Relaxed structures: Co11IrPd12

A second Ir atom was put on Co sites at different distances from the first, in Ir-doped CoPd. All runs used one cell of 24 atoms, in which the atoms and the lattice relaxed.

Co11IrPd12 (P3m1), spin-polarized, relaxed in r2SCAN:
{"group": "P3m1", "cell": {"a": 5.347, "c": 12.865}, "sites": [["Co", "1b", "1/3", "2/3", 0.0757], ["Co", "1b", "1/3", "2/3", 0.4125], ["Co", "3d", 0.3319, 0.1659, 0.4117], ["Co", "3d", 0.3439, 0.1719, 0.0787], ["Co", "3d", 0.5014, 0.0027, 0.9291], ["Ir", "1a", 0, 0, 0.9315], ["Pd", "1a", 0, 0, 0.2433], ["Pd", "1a", 0, 0, 0.5747], ["Pd", "1b", "1/3", "2/3", 0.7637], ["Pd", "3d", 0.0005, 0.5002, 0.2448], ["Pd", "3d", 0.3351, 0.1675, 0.7599], ["Pd", "3d", 0.5, 0, 0.5753]]}

Co11IrPd12 (P3m1), spin-polarized, relaxed in PBEsol:
{"group": "P3m1", "cell": {"a": 5.305, "c": 12.701}, "sites": [["Co", "1b", "1/3", "2/3", 0.0768], ["Co", "1b", "1/3", "2/3", 0.4118], ["Co", "3d", 0.3328, 0.1664, 0.4113], ["Co", "3d", 0.3458, 0.1729, 0.079], ["Co", "3d", 0.5004, 0.0008, 0.9299], ["Ir", "1a", 0, 0, 0.9306], ["Pd", "1a", 0, 0, 0.2444], ["Pd", "1a", 0, 0, 0.5738], ["Pd", "1b", "1/3", "2/3", 0.7622], ["Pd", "3d", 0.0002, 0.5001, 0.5743], ["Pd", "3d", 0.0006, 0.5003, 0.2463], ["Pd", "3d", 0.3351, 0.1675, 0.7593]]}

Co5IrPd6 (Cm), close pair, spin-polarized, relaxed in r2SCAN:
{"group": "Cm", "cell": {"a": 9.274, "b": 5.359, "c": 12.97, "beta": 90.04}, "sites": [["Co", "2a", 0.1649, 0.5, 0.0722], ["Co", "2a", 0.3323, 0.5, 0.5864], ["Co", "2a", 0.3328, 0, 0.5861], ["Co", "2a", 0.3338, 0.5, 0.9235], ["Co", "4b", 0.0824, 0.2557, 0.9219], ["Co", "4b", 0.0842, 0.25, 0.587], ["Co", "4b", 0.4192, 0.2559, 0.0738], ["Ir", "2a", 0.1613, 0, 0.0734], ["Ir", "2a", 0.3381, 0, 0.9216], ["Pd", "2a", 0.1663, 0, 0.4253], ["Pd", "2a", 0.1664, 0, 0.7522], ["Pd", "2a", 0.1664, 0.5, 0.4248], ["Pd", "2a", 0.1671, 0.5, 0.7544], ["Pd", "2a", 0.3328, 0.5, 0.2383], ["Pd", "2a", 0.3339, 0, 0.2404], ["Pd", "4b", 0.0827, 0.2517, 0.2426], ["Pd", "4b", 0.4163, 0.2501, 0.4248], ["Pd", "4b", 0.4173, 0.2516, 0.7506]]}

Co5IrPd6 (Cm), close pair, spin-polarized, relaxed in PBEsol:
{"group": "Cm", "cell": {"a": 9.198, "b": 5.32, "c": 12.784, "beta": 90.03}, "sites": [["Co", "2a", 0.1654, 0, 0.9234], ["Co", "2a", 0.1662, 0.5, 0.5866], ["Co", "2a", 0.1688, 0, 0.5871], ["Co", "2a", 0.3343, 0, 0.0712], ["Co", "4b", 0.0812, 0.2446, 0.073], ["Co", "4b", 0.4159, 0.2469, 0.5874], ["Co", "4b", 0.4189, 0.2447, 0.9218], ["Ir", "2a", 0.1636, 0.5, 0.9212], ["Ir", "2a", 0.3363, 0.5, 0.0734], ["Pd", "2a", 0.1655, 0.5, 0.2416], ["Pd", "2a", 0.1667, 0, 0.239], ["Pd", "2a", 0.3332, 0, 0.4251], ["Pd", "2a", 0.3333, 0, 0.7538], ["Pd", "2a", 0.3335, 0.5, 0.4266], ["Pd", "2a", 0.3345, 0.5, 0.7506], ["Pd", "4b", 0.0833, 0.2483, 0.75], ["Pd", "4b", 0.0834, 0.2496, 0.4256], ["Pd", "4b", 0.4167, 0.2484, 0.2424]]}

Co5IrPd6 (P3m1), middle pair, spin-polarized, relaxed in r2SCAN:
{"group": "P3m1", "cell": {"a": 5.357, "c": 12.95}, "sites": [["Co", "1c", "2/3", "1/3", 0.4141], ["Co", "3d", 0.1635, 0.327, 0.0786], ["Co", "3d", 0.1679, 0.3357, 0.4128], ["Co", "3d", 0.3186, 0.1593, 0.9262], ["Ir", "1b", "1/3", "2/3", 0.929], ["Ir", "1c", "2/3", "1/3", 0.0753], ["Pd", "1b", "1/3", "2/3", 0.245], ["Pd", "1b", "1/3", "2/3", 0.5747], ["Pd", "1c", "2/3", "1/3", 0.764], ["Pd", "3d", 0.166, 0.332, 0.758], ["Pd", "3d", 0.3323, 0.1661, 0.2483], ["Pd", "3d", 0.3333, 0.1667, 0.5753]]}

Co5IrPd6 (P3m1), middle pair, spin-polarized, relaxed in PBEsol:
{"group": "P3m1", "cell": {"a": 5.318, "c": 12.771}, "sites": [["Co", "1c", "2/3", "1/3", 0.4136], ["Co", "3d", 0.1604, 0.3209, 0.0789], ["Co", "3d", 0.1677, 0.3355, 0.4124], ["Co", "3d", 0.3217, 0.1608, 0.9264], ["Ir", "1b", "1/3", "2/3", 0.9293], ["Ir", "1c", "2/3", "1/3", 0.0763], ["Pd", "1b", "1/3", "2/3", 0.2456], ["Pd", "1b", "1/3", "2/3", 0.574], ["Pd", "1c", "2/3", "1/3", 0.7622], ["Pd", "3d", 0.1661, 0.3322, 0.7579], ["Pd", "3d", 0.3321, 0.1661, 0.2497], ["Pd", "3d", 0.3335, 0.1667, 0.5744]]}

Co5IrPd6 (Cm), far pair, spin-polarized, relaxed in r2SCAN:
{"group": "Cm", "cell": {"a": 9.278, "b": 5.357, "c": 12.962, "beta": 90.06}, "sites": [["Co", "2a", 0.1612, 0.5, 0.924], ["Co", "2a", 0.1667, 0, 0.5874], ["Co", "2a", 0.167, 0, 0.9252], ["Co", "2a", 0.3346, 0, 0.0706], ["Co", "4b", 0.0823, 0.2513, 0.0711], ["Co", "4b", 0.4167, 0.2507, 0.588], ["Co", "4b", 0.4188, 0.241, 0.9221], ["Ir", "2a", 0.1669, 0.5, 0.5888], ["Ir", "2a", 0.3345, 0.5, 0.0689], ["Pd", "2a", 0.1662, 0.5, 0.2381], ["Pd", "2a", 0.167, 0, 0.235], ["Pd", "2a", 0.3329, 0, 0.7562], ["Pd", "2a", 0.3333, 0, 0.4239], ["Pd", "2a", 0.3335, 0.5, 0.7605], ["Pd", "2a", 0.3342, 0.5, 0.4214], ["Pd", "4b", 0.0828, 0.2488, 0.4206], ["Pd", "4b", 0.083, 0.2489, 0.7593], ["Pd", "4b", 0.4175, 0.2486, 0.2389]]}

Co5IrPd6 (Cm), far pair, spin-polarized, relaxed in PBEsol:
{"group": "Cm", "cell": {"a": 9.198, "b": 5.313, "c": 12.799, "beta": 90.03}, "sites": [["Co", "2a", 0.166, 0, 0.9295], ["Co", "2a", 0.332, 0, 0.0757], ["Co", "2a", 0.3383, 0, 0.4117], ["Co", "2a", 0.3393, 0.5, 0.0768], ["Co", "4b", 0.0812, 0.2575, 0.4112], ["Co", "4b", 0.0813, 0.2382, 0.078], ["Co", "4b", 0.4168, 0.2497, 0.93], ["Ir", "2a", 0.1651, 0.5, 0.9307], ["Ir", "2a", 0.3339, 0.5, 0.4109], ["Pd", "2a", 0.1661, 0.5, 0.5783], ["Pd", "2a", 0.1666, 0.5, 0.2398], ["Pd", "2a", 0.1668, 0, 0.5737], ["Pd", "2a", 0.1671, 0, 0.2468], ["Pd", "2a", 0.3329, 0, 0.7636], ["Pd", "2a", 0.3336, 0.5, 0.7619], ["Pd", "4b", 0.0827, 0.248, 0.7606], ["Pd", "4b", 0.417, 0.2485, 0.5791], ["Pd", "4b", 0.4172, 0.2482, 0.2415]]}
